Relaxed structures: Ga3AlAs4

One point defect at a time was put into Ga3AlAs4: Ga vacancy (site 1 of 6); As-on-Ga antisite (site 2 of 6); Al-on-Ga antisite (site 3 of 6). The perfect cell has 48 atoms. Its lattice was held, and the atoms relaxed.

A neutral Ga vacancy (site 1 of 6) in Ga3AlAs4 (P3m1), 48-atom cell, spin-polarized, relaxed in r2SCAN:
{"group": "P31m", "cell": {"a": 6.924, "c": 26.346}, "sites": [["Al", "3c", 0, 0.6657, 0.6278], ["Al", "3c", 0, 0.6666, 0.3761], ["As", "1a", 0, 0, 0.1561], ["As", "1a", 0, 0, 0.4072], ["As", "1a", 0, 0, 0.6574], ["As", "1a", 0, 0, 0.9062], ["As", "2b", "1/3", "2/3", 0.1563], ["As", "2b", "1/3", "2/3", 0.4075], ["As", "2b", "1/3", "2/3", 0.6582], ["As", "2b", "1/3", "2/3", 0.9045], ["As", "3c", 0, 0.666, 0.0307], ["As", "3c", 0, 0.6666, 0.282], ["As", "3c", 0, 0.6677, 0.5332], ["As", "3c", 0, 0.689, 0.779], ["Ga", "1a", 0, 0, 0.2498], ["Ga", "1a", 0, 0, 0.501], ["Ga", "1a", 0, 0, 0.999], ["Ga", "2b", "1/3", "2/3", 0.2499], ["Ga", "2b", "1/3", "2/3", 0.5015], ["Ga", "2b", "1/3", "2/3", 0.7521], ["Ga", "2b", "1/3", "2/3", 0.998], ["Ga", "3c", 0, 0.6663, 0.1242], ["Ga", "3c", 0, 0.6688, 0.8716]]}

A neutral Ga vacancy (site 1 of 6) in Ga3AlAs4 (P3m1), 48-atom cell, spin-polarized, relaxed in PBEsol (doubtful):
{"group": "P31m", "cell": {"a": 6.916, "c": 26.296}, "sites": [["Al", "3c", 0, 0.3239, 0.3705], ["Al", "3c", 0, 0.334, 0.6233], ["As", "1a", 0, 0, 0.0943], ["As", "1a", 0, 0, 0.3327], ["As", "1a", 0, 0, 0.5925], ["As", "1a", 0, 0, 0.8444], ["As", "2b", "1/3", "2/3", 0.0974], ["As", "2b", "1/3", "2/3", 0.3419], ["As", "2b", "1/3", "2/3", 0.5915], ["As", "2b", "1/3", "2/3", 0.8441], ["As", "3c", 0, 0.2951, 0.2232], ["As", "3c", 0, 0.3311, 0.4656], ["As", "3c", 0, 0.3335, 0.718], ["As", "3c", 0, 0.3346, 0.9702], ["Ga", "1a", 0, 0, 0.0015], ["Ga", "1a", 0, 0, 0.4986], ["Ga", "1a", 0, 0, 0.7503], ["Ga", "2b", "1/3", "2/3", 0.0036], ["Ga", "2b", "1/3", "2/3", 0.2479], ["Ga", "2b", "1/3", "2/3", 0.497], ["Ga", "2b", "1/3", "2/3", 0.7502], ["Ga", "3c", 0, 0.3294, 0.1302], ["Ga", "3c", 0, 0.334, 0.8765]]}

A neutral As-on-Ga antisite (site 2 of 6) in Ga3AlAs4 (P3m1), 48-atom cell, relaxed in r2SCAN:
{"group": "P31m", "cell": {"a": 6.924, "c": 26.346}, "sites": [["Al", "1a", 0, 0, 0.3753], ["Al", "1a", 0, 0, 0.6252], ["Al", "2b", "1/3", "2/3", 0.3753], ["Al", "2b", "1/3", "2/3", 0.6236], ["As", "1a", 0, 0, 0.0314], ["As", "1a", 0, 0, 0.282], ["As", "1a", 0, 0, 0.5314], ["As", "1a", 0, 0, 0.7752], ["As", "1a", 0, 0, 0.8756], ["As", "2b", "1/3", "2/3", 0.0335], ["As", "2b", "1/3", "2/3", 0.2818], ["As", "2b", "1/3", "2/3", 0.5304], ["As", "2b", "1/3", "2/3", 0.781], ["As", "3c", 0, 0.3324, 0.1572], ["As", "3c", 0, 0.3331, 0.406], ["As", "3c", 0, 0.3356, 0.6549], ["As", "3c", 0, 0.3508, 0.9092], ["Ga", "1a", 0, 0, 0.1251], ["Ga", "2b", "1/3", "2/3", 0.1266], ["Ga", "2b", "1/3", "2/3", 0.8744], ["Ga", "3c", 0, 0.3326, 0.4992], ["Ga", "3c", 0, 0.3329, 0.2504], ["Ga", "3c", 0, 0.3361, 0.7481], ["Ga", "3c", 0, 0.3368, 0.002]]}

A neutral As-on-Ga antisite (site 2 of 6) in Ga3AlAs4 (P3m1), 48-atom cell, relaxed in PBEsol:
{"group": "P31m", "cell": {"a": 6.916, "c": 26.296}, "sites": [["Al", "1a", 0, 0, 0.3746], ["Al", "1a", 0, 0, 0.6248], ["Al", "2b", "1/3", "2/3", 0.3763], ["Al", "2b", "1/3", "2/3", 0.6248], ["As", "1a", 0, 0, 0.1243], ["As", "1a", 0, 0, 0.2241], ["As", "1a", 0, 0, 0.4685], ["As", "1a", 0, 0, 0.7182], ["As", "1a", 0, 0, 0.9687], ["As", "2b", "1/3", "2/3", 0.2191], ["As", "2b", "1/3", "2/3", 0.4696], ["As", "2b", "1/3", "2/3", 0.7184], ["As", "2b", "1/3", "2/3", 0.9667], ["As", "3c", 0, 0.6503, 0.091], ["As", "3c", 0, 0.6646, 0.3448], ["As", "3c", 0, 0.6669, 0.5939], ["As", "3c", 0, 0.6676, 0.8429], ["Ga", "1a", 0, 0, 0.875], ["Ga", "2b", "1/3", "2/3", 0.1258], ["Ga", "2b", "1/3", "2/3", 0.8735], ["Ga", "3c", 0, 0.6635, 0.998], ["Ga", "3c", 0, 0.6639, 0.2516], ["Ga", "3c", 0, 0.6671, 0.7497], ["Ga", "3c", 0, 0.6675, 0.5007]]}

A neutral Al-on-Ga antisite (site 3 of 6) in Ga3AlAs4 (P3m1), 48-atom cell, relaxed in r2SCAN:
{"group": "P31m", "cell": {"a": 6.924, "c": 26.346}, "sites": [["Al", "1a", 0, 0, 0.4999], ["Al", "3c", 0, 0.6664, 0.6253], ["Al", "3c", 0, 0.6668, 0.3752], ["As", "1a", 0, 0, 0.1563], ["As", "1a", 0, 0, 0.4065], ["As", "1a", 0, 0, 0.6565], ["As", "1a", 0, 0, 0.9065], ["As", "2b", "1/3", "2/3", 0.1563], ["As", "2b", "1/3", "2/3", 0.4064], ["As", "2b", "1/3", "2/3", 0.6566], ["As", "2b", "1/3", "2/3", 0.9065], ["As", "3c", 0, 0.6666, 0.2815], ["As", "3c", 0, 0.6667, 0.5317], ["As", "3c", 0, 0.6667, 0.0314], ["As", "3c", 0, 0.6667, 0.7816], ["Ga", "1a", 0, 0, 0.2497], ["Ga", "1a", 0, 0, 0.75], ["Ga", "1a", 0, 0, 0], ["Ga", "2b", "1/3", "2/3", 0.2497], ["Ga", "2b", "1/3", "2/3", 0.4999], ["Ga", "2b", "1/3", "2/3", 0.75], ["Ga", "2b", "1/3", "2/3", 0], ["Ga", "3c", 0, 0.6667, 0.875], ["Ga", "3c", 0, 0.6667, 0.1249]]}

A neutral Al-on-Ga antisite (site 3 of 6) in Ga3AlAs4 (P3m1), 48-atom cell, relaxed in PBEsol:
{"group": "P31m", "cell": {"a": 6.916, "c": 26.296}, "sites": [["Al", "1a", 0, 0, 0.5], ["Al", "3c", 0, 0.3332, 0.6249], ["Al", "3c", 0, 0.3337, 0.3746], ["As", "1a", 0, 0, 0.0935], ["As", "1a", 0, 0, 0.3434], ["As", "1a", 0, 0, 0.5935], ["As", "1a", 0, 0, 0.8437], ["As", "2b", "1/3", "2/3", 0.0935], ["As", "2b", "1/3", "2/3", 0.3433], ["As", "2b", "1/3", "2/3", 0.5936], ["As", "2b", "1/3", "2/3", 0.8438], ["As", "3c", 0, 0.3333, 0.2184], ["As", "3c", 0, 0.3333, 0.9686], ["As", "3c", 0, 0.3334, 0.7186], ["As", "3c", 0, 0.3338, 0.4683], ["Ga", "1a", 0, 0, 0], ["Ga", "1a", 0, 0, 0.2499], ["Ga", "1a", 0, 0, 0.7503], ["Ga", "2b", "1/3", "2/3", 0], ["Ga", "2b", "1/3", "2/3", 0.2498], ["Ga", "2b", "1/3", "2/3", 0.5001], ["Ga", "2b", "1/3", "2/3", 0.7504], ["Ga", "3c", 0, 0.3333, 0.8751], ["Ga", "3c", 0, 0.3333, 0.1249]]}
